Relaxed structures: SiGe

One point defect at a time was put into SiGe: Si vacancy; Ge vacancy; Si interstitial. The perfect cell has 32 atoms. Its lattice was held, and the atoms relaxed.

A neutral Si vacancy in SiGe (Pmma), 32-atom cell, spin-polarized, relaxed in PBE (Quantum ESPRESSO):
{"group": "Fmm2", "cell": {"a": 15.84, "b": 15.864, "c": 11.193}, "sites": [["Ge", "8c", 0, 0.1126, 0.1477], ["Ge", "8c", 0, 0.1248, 0.6249], ["Ge", "16e", 0.1213, 0.1236, 0.002], ["Ge", "16e", 0.1239, 0.1236, 0.4908], ["Ge", "16e", 0.2499, 0.1244, 0.6263], ["Si", "4a", 0, 0, 0.7525], ["Si", "8b", 0.25, 0.25, 0.2531], ["Si", "8c", 0, 0.2492, 0.2512], ["Si", "8d", 0.1236, 0, 0.8745], ["Si", "8d", 0.1246, 0, 0.3617], ["Si", "8d", 0.2477, 0, 0.7518], ["Si", "16e", 0.1236, 0.2486, 0.8721]]}

A neutral Ge vacancy in SiGe (Pmma), 32-atom cell, relaxed in PBE (Quantum ESPRESSO):
{"group": "Fmm2", "cell": {"a": 15.84, "b": 15.864, "c": 11.193}, "sites": [["Ge", "4a", 0, 0, 0.5029], ["Ge", "8b", 0.25, 0.25, 0.0032], ["Ge", "8c", 0, 0.234, 0.0048], ["Ge", "8d", 0.0973, 0, 0.8676], ["Ge", "8d", 0.1333, 0, 0.3777], ["Ge", "8d", 0.2329, 0, 0.002], ["Ge", "16e", 0.1238, 0.2468, 0.8713], ["Si", "8c", 0, 0.1025, 0.1339], ["Si", "8c", 0, 0.1324, 0.6215], ["Si", "16e", 0.1236, 0.1241, 0.7418], ["Si", "16e", 0.1243, 0.1238, 0.2515], ["Si", "16e", 0.247, 0.124, 0.1284]]}

A neutral Si interstitial in SiGe (Pmma), 32-atom cell, relaxed in PBE (Quantum ESPRESSO):
{"group": "Fmm2", "cell": {"a": 15.84, "b": 15.864, "c": 11.193}, "sites": [["Ge", "8c", 0, 0.1249, 0.6218], ["Ge", "8c", 0, 0.1298, 0.1161], ["Ge", "16e", 0.1248, 0.1248, 0.7532], ["Ge", "16e", 0.1273, 0.1265, 0.2542], ["Ge", "16e", 0.2489, 0.1255, 0.62], ["Si", "4a", 0, 0, 0.263], ["Si", "4a", 0, 0, 0.4984], ["Si", "4a", 0, 0, 0.9952], ["Si", "8b", 0.25, 0.25, 0.4954], ["Si", "8c", 0, 0.2452, 0.4911], ["Si", "8d", 0.1239, 0, 0.8769], ["Si", "8d", 0.1304, 0, 0.3845], ["Si", "8d", 0.2447, 0, 0.9997], ["Si", "16e", 0.1255, 0.2489, 0.8782]]}
